Relaxed structures: NbAuAl

In NbAuAl, one Al atom in 12 was replaced by Zn, Ga or Ge. All runs used one cell of 36 atoms, in which the atoms and the lattice relaxed.

NbAuAl (P-6m2), relaxed in r2SCAN:
{"group": "P-6m2", "cell": {"a": 4.386, "c": 3.037}, "sites": [["Al", "1d", "1/3", "2/3", 0.5], ["Au", "1b", 0, 0, 0.5], ["Nb", "1e", "2/3", "1/3", 0]]}

NbAuAl (P-6m2), relaxed in PBEsol:
{"group": "P-6m2", "cell": {"a": 4.374, "c": 3.0}, "sites": [["Al", "1d", "1/3", "2/3", 0.5], ["Au", "1b", 0, 0, 0.5], ["Nb", "1e", "2/3", "1/3", 0]]}

Zn substituting for Al in NbAuAl (P-6m2), 1 in 12, relaxed in r2SCAN:
{"group": "P-6m2", "cell": {"a": 8.767, "c": 9.105}, "sites": [["Al", "2g", 0, 0, 0.3341], ["Al", "3j", 0.0008, 0.5004, 0], ["Al", "6n", 0.0002, 0.5001, 0.3326], ["Au", "1c", "1/3", "2/3", 0], ["Au", "2h", "1/3", "2/3", 0.3311], ["Au", "3j", 0.3345, 0.1673, 0], ["Au", "6n", 0.3334, 0.1667, 0.334], ["Nb", "1f", "2/3", "1/3", 0.5], ["Nb", "2i", "2/3", "1/3", 0.1678], ["Nb", "3k", 0.1671, 0.3343, 0.5], ["Nb", "6n", 0.165, 0.3301, 0.1653], ["Zn", "1a", 0, 0, 0]]}

Zn substituting for Al in NbAuAl (P-6m2), 1 in 12, relaxed in PBEsol:
{"group": "P-6m2", "cell": {"a": 8.744, "c": 8.988}, "sites": [["Al", "2g", 0, 0, 0.3329], ["Al", "3j", 0.0006, 0.5003, 0], ["Al", "6n", 0.0004, 0.5002, 0.3327], ["Au", "1c", "1/3", "2/3", 0], ["Au", "2h", "1/3", "2/3", 0.3316], ["Au", "3j", 0.334, 0.167, 0], ["Au", "6n", 0.3335, 0.1667, 0.3341], ["Nb", "1f", "2/3", "1/3", 0.5], ["Nb", "2i", "2/3", "1/3", 0.1671], ["Nb", "3k", 0.1668, 0.3335, 0.5], ["Nb", "6n", 0.1651, 0.3303, 0.1652], ["Zn", "1a", 0, 0, 0]]}

Ga substituting for Al in NbAuAl (P-6m2), 1 in 12, relaxed in r2SCAN:
{"group": "P-6m2", "cell": {"a": 8.775, "c": 9.096}, "sites": [["Al", "2g", 0, 0, 0.3358], ["Al", "3j", 0.0013, 0.5006, 0], ["Al", "6n", 0.0002, 0.5001, 0.3331], ["Au", "1c", "1/3", "2/3", 0], ["Au", "2h", "1/3", "2/3", 0.3322], ["Au", "3j", 0.3356, 0.1678, 0], ["Au", "6n", 0.3332, 0.1666, 0.3334], ["Ga", "1a", 0, 0, 0], ["Nb", "1f", "2/3", "1/3", 0.5], ["Nb", "2i", "2/3", "1/3", 0.1673], ["Nb", "3k", 0.1671, 0.3341, 0.5], ["Nb", "6n", 0.166, 0.3319, 0.1662]]}

Ga substituting for Al in NbAuAl (P-6m2), 1 in 12, relaxed in PBEsol:
{"group": "P-6m2", "cell": {"a": 8.749, "c": 8.988}, "sites": [["Al", "2g", 0, 0, 0.3349], ["Al", "3j", 0.0011, 0.5005, 0], ["Al", "6n", 0.0003, 0.5001, 0.3332], ["Au", "1c", "1/3", "2/3", 0], ["Au", "2h", "1/3", "2/3", 0.3324], ["Au", "3j", 0.3353, 0.1676, 0], ["Au", "6n", 0.3332, 0.1666, 0.3334], ["Ga", "1a", 0, 0, 0], ["Nb", "1f", "2/3", "1/3", 0.5], ["Nb", "2i", "2/3", "1/3", 0.167], ["Nb", "3k", 0.1668, 0.3337, 0.5], ["Nb", "6n", 0.166, 0.332, 0.1663]]}

Ge substituting for Al in NbAuAl (P-6m2), 1 in 12, relaxed in r2SCAN:
{"group": "P-6m2", "cell": {"a": 8.787, "c": 9.07}, "sites": [["Al", "2g", 0, 0, 0.3388], ["Al", "3j", 0.0029, 0.5014, 0], ["Al", "6n", 0.0006, 0.5003, 0.3332], ["Au", "1c", "1/3", "2/3", 0], ["Au", "2h", "1/3", "2/3", 0.3316], ["Au", "3j", 0.3394, 0.1697, 0], ["Au", "6n", 0.3325, 0.1663, 0.3328], ["Ge", "1a", 0, 0, 0], ["Nb", "1f", "2/3", "1/3", 0.5], ["Nb", "2i", "2/3", "1/3", 0.1687], ["Nb", "3k", 0.1674, 0.3347, 0.5], ["Nb", "6n", 0.1656, 0.3312, 0.1658]]}

Ge substituting for Al in NbAuAl (P-6m2), 1 in 12, relaxed in PBEsol:
{"group": "P-6m2", "cell": {"a": 8.757, "c": 8.97}, "sites": [["Al", "2g", 0, 0, 0.3371], ["Al", "3j", 0.0025, 0.5012, 0], ["Al", "6n", 0.0005, 0.5003, 0.3333], ["Au", "1c", "1/3", "2/3", 0], ["Au", "2h", "1/3", "2/3", 0.3318], ["Au", "3j", 0.3387, 0.1694, 0], ["Au", "6n", 0.3327, 0.1664, 0.3329], ["Ge", "1a", 0, 0, 0], ["Nb", "1f", "2/3", "1/3", 0.5], ["Nb", "2i", "2/3", "1/3", 0.1683], ["Nb", "3k", 0.167, 0.3341, 0.5], ["Nb", "6n", 0.1657, 0.3314, 0.166]]}
